Relaxed structures: HfTeH2

Films of HfTeH2 with (11-20) faces were cut to different thicknesses. Each has the bulk's composition, and bare surfaces. Indices refer to the conventional cell of the ordered crystal (R3m). The in-plane lattice was held at the bulk's, and all atoms relaxed.

HfTeH2 (R3m), relaxed in HSE06 (our DFT code):
{"group": "R3m", "cell": {"a": 3.577, "c": 14.868}, "sites": [["H", "3a", 0, 0, 0.3182], ["H", "3a", 0, 0, 0.6188], ["Hf", "3a", 0, 0, 0.0003], ["Te", "3a", 0, 0, 0.8003]]}

HfTeH2 (R3m), relaxed in MS0 (VASP):
{"group": "R3m", "cell": {"a": 3.546, "c": 14.89}, "sites": [["H", "3a", 0, 0, 0.3196], ["H", "3a", 0, 0, 0.6191], ["Hf", "3a", 0, 0, 0.9996], ["Te", "3a", 0, 0, 0.7993]]}

The (11-20) surface of HfTeH2 (R3m), 5.3 Å film, relaxed in HSE06 (our DFT code):
12
Lattice="5.3688 -0.0056 0 -2.3766 5.7208 0 0 0 16.5402" pbc="T T F"
Te 1.376 1.836 5.94
Hf 4.171 2.804 6.721
H 3.05 4.462 6.836
H 4.118 0.881 6.962
Hf 0.08 0.211 8.27
H -0.249 2.154 8.27
H 3.101 2.739 8.27
Te 0.263 4.713 8.27
H 4.118 0.881 9.578
H 3.05 4.462 9.704
Hf 4.171 2.804 9.819
Te 1.376 1.836 10.601

The (11-20) surface of HfTeH2 (R3m), 5.3 Å film, relaxed in PBEsol (our DFT code):
12
Lattice="5.3264 -0.0006 0 -2.3525 5.6627 0 0 0 16.5402" pbc="T T F"
Te 1.389 1.829 6.004
Hf 4.142 2.787 6.736
H 3.006 4.424 6.836
H 4.079 0.859 6.965
Hf 0.083 0.199 8.27
H -0.226 2.137 8.27
H 3.046 2.709 8.27
Te 0.29 4.672 8.27
H 4.079 0.859 9.575
H 3.006 4.424 9.704
Hf 4.142 2.787 9.805
Te 1.389 1.829 10.536

The (11-20) surface of HfTeH2 (R3m), 5.3 Å film, relaxed in r2SCAN (our DFT code):
12
Lattice="5.3921 0.0009 0 -2.3799 5.7288 0 0 0 16.5402" pbc="T T F"
Te 1.378 1.858 5.923
Hf 4.19 2.811 6.725
H 3.075 4.472 6.847
H 4.148 0.889 6.961
Hf 0.073 0.208 8.27
H -0.259 2.146 8.27
H 3.126 2.733 8.27
Te 0.261 4.726 8.27
H 4.148 0.889 9.58
H 3.075 4.472 9.693
Hf 4.19 2.811 9.816
Te 1.378 1.858 10.617

The (11-20) surface of HfTeH2 (R3m), 5.3 Å film, relaxed in MS0 (VASP):
12
Lattice="5.3698 0.0139 0 -2.3563 5.6718 0 0 0 16.5402" pbc="T T F"
Te 1.376 1.834 5.955
Hf 4.179 2.799 6.733
H 3.076 4.444 6.849
H 4.129 0.884 6.963
Hf 0.069 0.207 8.27
H -0.242 2.139 8.27
H 3.117 2.722 8.27
Te 0.275 4.684 8.27
H 4.129 0.884 9.577
H 3.076 4.444 9.691
Hf 4.179 2.799 9.807
Te 1.376 1.834 10.586

The (11-20) surface of HfTeH2 (R3m), 7.1 Å film, relaxed in HSE06 (our DFT code):
16
Lattice="5.3688 -0.0056 0 -2.3766 5.7208 0 0 0 18.3102" pbc="T T F"
Te 1.321 1.826 6.026
H 3.089 4.455 6.638
H 4.142 0.792 6.78
Hf 4.082 2.754 6.858
Hf 0.086 0.106 8.125
Te 0.319 4.638 8.189
H -0.743 1.912 8.448
H 3.207 3.375 8.486
H 4.395 0.514 9.824
H -1.931 4.772 9.862
Te 1.507 1.777 10.121
Hf -1.102 2.966 10.185
H 2.954 3.653 11.53
Hf 2.894 5.614 11.452
H 4.277 1.594 11.672
Te 0.133 4.687 12.284

The (11-20) surface of HfTeH2 (R3m), 7.1 Å film, relaxed in PBEsol (our DFT code):
16
Lattice="5.3264 -0.0006 0 -2.3525 5.6627 0 0 0 18.3102" pbc="T T F"
Te 1.337 1.807 6.089
H 3.052 4.419 6.635
H 4.107 0.77 6.798
Hf 4.067 2.735 6.863
Hf 0.084 0.08 8.146
Te 0.34 4.592 8.198
H -0.753 1.882 8.452
H 3.166 3.393 8.474
H 4.342 0.562 9.836
H -1.929 4.714 9.858
Te 1.516 1.761 10.112
Hf -1.092 2.911 10.164
Hf 2.89 5.566 11.447
H 2.931 3.601 11.512
H 4.228 1.587 11.675
Te 0.161 4.639 12.221

The (11-20) surface of HfTeH2 (R3m), 7.1 Å film, relaxed in r2SCAN (our DFT code):
16
Lattice="5.3921 0.0009 0 -2.3799 5.7288 0 0 0 18.3102" pbc="T T F"
Te 1.326 1.84 6.014
H 3.111 4.463 6.658
H 4.165 0.806 6.794
Hf 4.102 2.762 6.865
Hf 0.082 0.111 8.126
Te 0.32 4.654 8.176
H -0.745 1.914 8.45
H 3.233 3.364 8.492
H 4.423 0.5 9.818
H -1.935 4.779 9.86
Te 1.51 1.789 10.134
Hf -1.108 2.975 10.185
Hf 2.913 5.626 11.445
H 2.975 3.67 11.516
H 4.301 1.599 11.652
Te 0.136 4.704 12.296

The (11-20) surface of HfTeH2 (R3m), 7.1 Å film, relaxed in MS0 (VASP):
16
Lattice="5.3698 0.0139 0 -2.3563 5.6718 0 0 0 18.3102" pbc="T T F"
Te 1.314 1.817 6.04
H 3.107 4.435 6.669
H 4.138 0.8 6.81
Hf 4.089 2.745 6.875
Hf 0.075 0.104 8.139
Te 0.327 4.606 8.191
H -0.695 1.914 8.448
H 3.225 3.352 8.499
H 4.403 0.516 9.811
H -1.873 4.75 9.862
Te 1.505 1.77 10.119
Hf -1.103 2.94 10.171
Hf 2.911 5.581 11.435
H 2.959 3.636 11.501
H 4.285 1.599 11.642
Te 0.135 4.653 12.27

The (11-20) surface of HfTeH2 (R3m), 8.9 Å film, relaxed in HSE06 (our DFT code):
20
Lattice="5.3688 -0.0056 0 -2.3766 5.7208 0 0 0 20.0803" pbc="T T F"
Te 1.298 1.788 6.014
H 3.062 4.463 6.655
H 4.123 0.771 6.812
Hf 4.064 2.743 6.806
Te 0.287 4.643 8.148
Hf 0.049 0.09 8.191
H -0.707 1.912 8.376
H 3.175 3.347 8.416
H 4.394 0.718 10.04
Te 1.534 1.752 10.04
Hf -1.085 2.946 10.04
H 3.217 4.713 10.04
H -0.707 1.912 11.705
H 3.175 3.347 11.664
Hf 0.049 0.09 11.89
Te 0.287 4.643 11.933
H 4.123 0.771 13.268
Hf 4.064 2.743 13.275
H 3.062 4.463 13.425
Te 1.298 1.788 14.067

The (11-20) surface of HfTeH2 (R3m), 8.9 Å film, relaxed in PBEsol (our DFT code):
20
Lattice="5.3264 -0.0006 0 -2.3525 5.6627 0 0 0 20.0803" pbc="T T F"
Te 1.316 1.774 6.097
H 3.04 4.43 6.651
H 4.106 0.745 6.82
Hf 4.049 2.723 6.834
Hf 0.057 0.059 8.214
Te 0.319 4.595 8.168
H 4.543 1.848 8.411
H 3.133 3.404 8.425
H 4.363 0.701 10.04
Te 1.537 1.736 10.04
Hf -1.077 2.917 10.04
H 3.203 4.682 10.04
H 4.543 1.848 11.669
H 3.133 3.404 11.655
Hf 0.057 0.059 11.866
Te 0.319 4.595 11.913
Hf 4.049 2.723 13.246
H 4.106 0.745 13.26
H 3.04 4.43 13.429
Te 1.316 1.774 13.983

The (11-20) surface of HfTeH2 (R3m), 8.9 Å film, relaxed in r2SCAN (our DFT code):
20
Lattice="5.3921 0.0009 0 -2.3799 5.7288 0 0 0 20.0803" pbc="T T F"
Te 1.301 1.803 5.996
H 3.084 4.471 6.675
H 4.144 0.784 6.827
Hf 4.085 2.752 6.81
Te 0.286 4.657 8.142
Hf 0.043 0.095 8.192
H -0.707 1.915 8.377
H 3.202 3.336 8.421
H 4.423 0.725 10.04
Te 1.541 1.758 10.04
Hf -1.086 2.952 10.04
H 3.236 4.724 10.04
H -0.707 1.915 11.704
H 3.202 3.336 11.659
Hf 0.043 0.095 11.888
Te 0.286 4.657 11.939
H 4.144 0.784 13.253
Hf 4.085 2.752 13.27
H 3.084 4.471 13.405
Te 1.301 1.803 14.084

The (11-20) surface of HfTeH2 (R3m), 8.9 Å film, relaxed in MS0 (VASP):
20
Lattice="5.3698 0.0139 0 -2.3563 5.6718 0 0 0 20.0803" pbc="T T F"
Te 1.29 1.776 6.033
H 3.075 4.443 6.699
Hf 4.07 2.736 6.83
H 4.113 0.78 6.853
Hf 0.034 0.093 8.21
Te 0.289 4.611 8.163
H -0.641 1.921 8.376
H 3.195 3.304 8.438
H 4.397 0.746 10.04
Te 1.535 1.743 10.04
Hf -1.079 2.914 10.04
H 3.245 4.7 10.04
H 3.195 3.304 11.642
H -0.641 1.921 11.704
Hf 0.034 0.093 11.87
Te 0.289 4.611 11.918
H 4.113 0.78 13.227
Hf 4.07 2.736 13.251
H 3.075 4.443 13.381
Te 1.29 1.776 14.047

The (11-20) surface of HfTeH2 (R3m), 10.6 Å film, relaxed in HSE06 (our DFT code):
24
Lattice="5.3688 -0.0056 0 -2.3766 5.7208 0 0 0 21.8504" pbc="T T F"
Te 1.272 1.782 6.014
H 3.03 4.444 6.674
H 4.093 0.762 6.818
Hf 4.037 2.73 6.824
Te 0.267 4.625 8.148
Hf 0.036 0.091 8.178
H -0.695 1.923 8.389
H 3.178 3.313 8.45
H 4.389 0.717 9.99
Te 1.528 1.772 10.013
H 3.223 4.699 9.993
Hf -1.101 2.927 10.094
Hf 0.087 0.067 11.757
Te 0.34 4.633 11.837
H 4.411 1.838 11.857
H 3.201 3.577 11.86
H 4.367 0.452 13.4
H -1.883 4.783 13.461
Te 1.455 1.765 13.702
Hf -1.153 2.952 13.672
H 2.904 3.623 15.032
Hf 2.848 5.59 15.026
H 4.218 1.584 15.177
Te 0.083 4.643 15.836

The (11-20) surface of HfTeH2 (R3m), 10.6 Å film, relaxed in PBEsol (our DFT code):
24
Lattice="5.3264 -0.0006 0 -2.3525 5.6627 0 0 0 21.8504" pbc="T T F"
Te 1.284 1.767 6.1
H 3.004 4.41 6.676
H 4.071 0.733 6.839
Hf 4.016 2.705 6.858
Hf 0.041 0.057 8.212
Te 0.297 4.577 8.172
H -0.751 1.868 8.432
H 3.141 3.371 8.464
H 4.351 0.711 10.018
Te 1.537 1.758 10.01
H 3.196 4.659 10.012
Hf -1.086 2.9 10.102
Hf 0.09 0.068 11.748
H 4.372 1.827 11.838
H 3.175 3.543 11.833
Te 0.36 4.589 11.84
H 4.317 0.539 13.386
H -1.928 4.699 13.419
Hf -1.135 2.888 13.638
Te 1.473 1.746 13.678
H 2.895 3.565 15.011
Hf 2.84 5.537 14.992
H 4.181 1.579 15.174
Te 0.107 4.598 15.751

The (11-20) surface of HfTeH2 (R3m), 10.6 Å film, relaxed in r2SCAN (our DFT code):
24
Lattice="5.3921 0.0009 0 -2.3799 5.7288 0 0 0 21.8504" pbc="T T F"
Te 1.275 1.796 5.999
H 3.052 4.452 6.692
H 4.115 0.774 6.83
Hf 4.057 2.737 6.83
Te 0.267 4.64 8.135
Hf 0.03 0.095 8.178
H -0.703 1.921 8.391
H 3.205 3.305 8.455
H 4.42 0.724 9.993
Te 1.535 1.78 10.014
H 3.245 4.712 9.993
Hf -1.105 2.933 10.095
Hf 0.085 0.069 11.756
Te 0.345 4.644 11.836
H 4.435 1.848 11.857
H 3.23 3.589 11.857
H 4.395 0.441 13.395
H -1.893 4.786 13.459
Te 1.457 1.775 13.715
Hf -1.16 2.96 13.673
H 2.925 3.639 15.021
Hf 2.867 5.601 15.021
H 4.242 1.588 15.158
Te 0.085 4.661 15.852

The (11-20) surface of HfTeH2 (R3m), 10.6 Å film, relaxed in MS0 (VASP):
24
Lattice="5.3698 0.0139 0 -2.3563 5.6718 0 0 0 21.8504" pbc="T T F"
Te 1.264 1.773 6.041
H 3.042 4.425 6.726
H 4.083 0.772 6.867
Hf 4.042 2.722 6.853
Hf 0.022 0.097 8.205
Te 0.27 4.593 8.162
H -0.629 1.934 8.394
H 3.193 3.26 8.476
H 4.397 0.741 9.986
Te 1.527 1.764 10.027
H 3.254 4.683 9.997
Hf -1.097 2.895 10.094
Hf 0.081 0.059 11.757
Te 0.349 4.6 11.823
H 4.432 1.847 11.853
H 3.219 3.577 11.865
H 4.372 0.424 13.374
H -1.807 4.77 13.456
Hf -1.156 2.933 13.645
Te 1.448 1.757 13.688
H 2.905 3.608 14.983
Hf 2.864 5.558 14.998
H 4.22 1.589 15.124
Te 0.086 4.608 15.809
